Relaxed structures: SbGaSe2Te

In SbGaSe2Te, every Ga atom was replaced by Sc or In. Each began in the structure of SbGaSe2Te, and the atoms and the lattice relaxed within its symmetry.

SbGaSe2Te (R3m), unstable to distortion according to a learned potential, relaxed in optB88-vdW (CP2K):
{"group": "R3m", "cell": {"a": 4.093, "c": 28.729}, "sites": [["Ga", "3a", 0, 0, 0.4026], ["Sb", "3a", 0, 0, 0.6102], ["Se", "3a", 0, 0, 0.0097], ["Se", "3a", 0, 0, 0.2219], ["Te", "3a", 0, 0, 0.7847]]}

SbScSe2Te (R3m), relaxed in optB88-vdW (CP2K):
{"group": "R3m", "cell": {"a": 4.075, "c": 29.4}, "sites": [["Sb", "3a", 0, 0, 0.3926], ["Sc", "3a", 0, 0, 0.6005], ["Se", "3a", 0, 0, 0.7785], ["Se", "3a", 0, 0, 0.9876], ["Te", "3a", 0, 0, 0.2116]]}

SbInSe2Te (R3m), relaxed in optB88-vdW (CP2K):
{"group": "R3m", "cell": {"a": 4.207, "c": 29.062}, "sites": [["In", "3a", 0, 0, 0.4016], ["Sb", "3a", 0, 0, 0.6085], ["Se", "3a", 0, 0, 0.0073], ["Se", "3a", 0, 0, 0.2229], ["Te", "3a", 0, 0, 0.7889]]}

SbInSe2Te (R3m), held on the lattice of SbGaSe2Te, relaxed in PBE+D3(BJ) (VASP):
{"group": "R3m", "cell": {"a": 4.001, "c": 27.725}, "sites": [["In", "3a", 0, 0, 0.5976], ["Sb", "3a", 0, 0, 0.393], ["Se", "3a", 0, 0, 0.7818], ["Se", "3a", 0, 0, 0.9927], ["Te", "3a", 0, 0, 0.2058]]}

SbInSe2Te (R3m), held on the lattice of SbGaSe2Te, relaxed in optB88-vdW (CP2K):
{"group": "R3m", "cell": {"a": 4.094, "c": 28.73}, "sites": [["In", "3a", 0, 0, 0.5979], ["Sb", "3a", 0, 0, 0.3925], ["Se", "3a", 0, 0, 0.78], ["Se", "3a", 0, 0, 0.9921], ["Te", "3a", 0, 0, 0.2083]]}
